PdCoTe2Se2 (P2/m)

This crystal was built from PdNiTe2Se2 (P2/m; itself made from PdTe2 by substitution) by replacing Ni by Co.

Structure relaxed by PBEsol in the program VASP. Relaxed separately: the machine-learned potential PET-OMat-S.

Computing times, on virtual CPUs of a shared server
Method | k-points | One run
PBEsol (VASP) | 7×9×5 | 3.3 min on 1 CPU
r2SCAN (VASP) | 7×9×5 | 8.8 min on 2 CPUs
PET-OMat-S | n/a | under 1 s on 1 CPU
One run is the wall time to compute the 6-atom cell from scratch, at fixed geometry with those k-points, plus any analysis of its bands, orbitals and charges, which differs between methods.

The density of states is a broadened average over interpolated bands, and can be 20% or more from the value at the Fermi level itself. The properties listed below are for a state with no moment on Co.

Property | PBEsol | PET-OMat-S
Formation energy (eV/atom) | −0.317 | −0.277
Volume per atom (Å³) | 20.59 | 22.01
Bulk modulus (GPa) | n/a | 44
Density of states at E_F (states/eV per atom) | 0.38 | n/a

It has no band gap in PBEsol.

At 0 K, PET-OMat-S finds no imaginary vibration in a supercell of 48 atoms.

The crystal is monoclinic (P2/m). Its primitive cell in extended XYZ format, in Å:
6
Lattice="5.1655 0 -0.0003 0 3.5714 0 -0.0035 0 6.6962" pbc="T T T"
Co 0 0 0
Se 1.124 1.786 1.079
Se 4.038 1.786 5.617
Pd -0.002 1.786 3.348
Te 3.682 0 2.011
Te 1.48 0 4.685